Relaxed structures: CuS

A uniaxial stress strained CuS along [0001]. Positive strain is tensile. The atoms and the rest of the lattice relaxed, so that the only stress is the imposed one.

CuS (P63/mmc), relaxed in revPBE (SIESTA):
{"group": "P6_3/mmc", "cell": {"a": 3.863, "c": 16.626}, "sites": [["Cu", "2d", "1/3", "2/3", 0.75], ["Cu", "4f", "1/3", "2/3", 0.1067], ["S", "2c", "1/3", "2/3", 0.25], ["S", "4e", 0, 0, 0.0644]]}

CuS (P63/mmc), +1.2% uniaxial strain along [0001], relaxed in PBE (VASP):
{"group": "P6_3/mmc", "cell": {"a": 3.803, "c": 16.695}, "sites": [["Cu", "2d", "1/3", "2/3", 0.75], ["Cu", "4f", "1/3", "2/3", 0.1072], ["S", "2c", "1/3", "2/3", 0.25], ["S", "4e", 0, 0, 0.0634]]}

CuS (P63/mmc), +1.2% uniaxial strain along [0001], relaxed in r2SCAN+D3(BJ) (VASP):
{"group": "P6_3/mmc", "cell": {"a": 3.743, "c": 16.405}, "sites": [["Cu", "2d", "1/3", "2/3", 0.75], ["Cu", "4f", "1/3", "2/3", 0.1074], ["S", "2c", "1/3", "2/3", 0.25], ["S", "4e", 0, 0, 0.0638]]}

CuS (P63/mmc), +1.2% uniaxial strain along [0001], relaxed in revPBE (SIESTA):
{"group": "P6_3/mmc", "cell": {"a": 3.857, "c": 16.827}, "sites": [["Cu", "2d", "1/3", "2/3", 0.75], ["Cu", "4f", "1/3", "2/3", 0.1071], ["S", "2c", "1/3", "2/3", 0.25], ["S", "4e", 0, 0, 0.0638]]}

CuS (P63/mmc), +2.4% uniaxial strain along [0001], relaxed in PBE (VASP):
{"group": "P6_3/mmc", "cell": {"a": 3.798, "c": 16.893}, "sites": [["Cu", "2d", "1/3", "2/3", 0.75], ["Cu", "4f", "1/3", "2/3", 0.1073], ["S", "2c", "1/3", "2/3", 0.25], ["S", "4e", 0, 0, 0.0629]]}

CuS (P63/mmc), +2.4% uniaxial strain along [0001], relaxed in r2SCAN+D3(BJ) (VASP):
{"group": "P6_3/mmc", "cell": {"a": 3.738, "c": 16.6}, "sites": [["Cu", "2d", "1/3", "2/3", 0.75], ["Cu", "4f", "1/3", "2/3", 0.1077], ["S", "2c", "1/3", "2/3", 0.25], ["S", "4e", 0, 0, 0.0632]]}

CuS (P63/mmc), +2.4% uniaxial strain along [0001], relaxed in revPBE (SIESTA):
{"group": "P6_3/mmc", "cell": {"a": 3.852, "c": 17.026}, "sites": [["Cu", "2d", "1/3", "2/3", 0.75], ["Cu", "4f", "1/3", "2/3", 0.1073], ["S", "2c", "1/3", "2/3", 0.25], ["S", "4e", 0, 0, 0.0633]]}

CuS (P63/mmc), +3.6% uniaxial strain along [0001], relaxed in PBE (VASP):
{"group": "P6_3/mmc", "cell": {"a": 3.794, "c": 17.091}, "sites": [["Cu", "2d", "1/3", "2/3", 0.75], ["Cu", "4f", "1/3", "2/3", 0.1073], ["S", "2c", "1/3", "2/3", 0.25], ["S", "4e", 0, 0, 0.0624]]}

CuS (P63/mmc), +3.6% uniaxial strain along [0001], relaxed in r2SCAN+D3(BJ) (VASP):
{"group": "P6_3/mmc", "cell": {"a": 3.733, "c": 16.794}, "sites": [["Cu", "2d", "1/3", "2/3", 0.75], ["Cu", "4f", "1/3", "2/3", 0.1077], ["S", "2c", "1/3", "2/3", 0.25], ["S", "4e", 0, 0, 0.0627]]}

CuS (P63/mmc), +3.6% uniaxial strain along [0001], relaxed in revPBE (SIESTA):
{"group": "P6_3/mmc", "cell": {"a": 3.848, "c": 17.226}, "sites": [["Cu", "2d", "1/3", "2/3", 0.75], ["Cu", "4f", "1/3", "2/3", 0.1072], ["S", "2c", "1/3", "2/3", 0.25], ["S", "4e", 0, 0, 0.0628]]}

CuS (P63/mmc), +3.6% uniaxial strain along [0001], other dimensions held, relaxed in PBE (VASP):
{"group": "P6_3/mmc", "cell": {"a": 3.809, "c": 17.091}, "sites": [["Cu", "2d", "1/3", "2/3", 0.75], ["Cu", "4f", "1/3", "2/3", 0.1071], ["S", "2c", "1/3", "2/3", 0.25], ["S", "4e", 0, 0, 0.0624]]}

CuS (P63/mmc), +3.6% uniaxial strain along [0001], other dimensions held, relaxed in r2SCAN+D3(BJ) (VASP):
{"group": "P6_3/mmc", "cell": {"a": 3.748, "c": 16.794}, "sites": [["Cu", "2d", "1/3", "2/3", 0.75], ["Cu", "4f", "1/3", "2/3", 0.1076], ["S", "2c", "1/3", "2/3", 0.25], ["S", "4e", 0, 0, 0.0627]]}

CuS (P63/mmc), +3.6% uniaxial strain along [0001], other dimensions held, relaxed in revPBE (SIESTA):
{"group": "P6_3/mmc", "cell": {"a": 3.863, "c": 17.226}, "sites": [["Cu", "2d", "1/3", "2/3", 0.75], ["Cu", "4f", "1/3", "2/3", 0.107], ["S", "2c", "1/3", "2/3", 0.25], ["S", "4e", 0, 0, 0.0628]]}
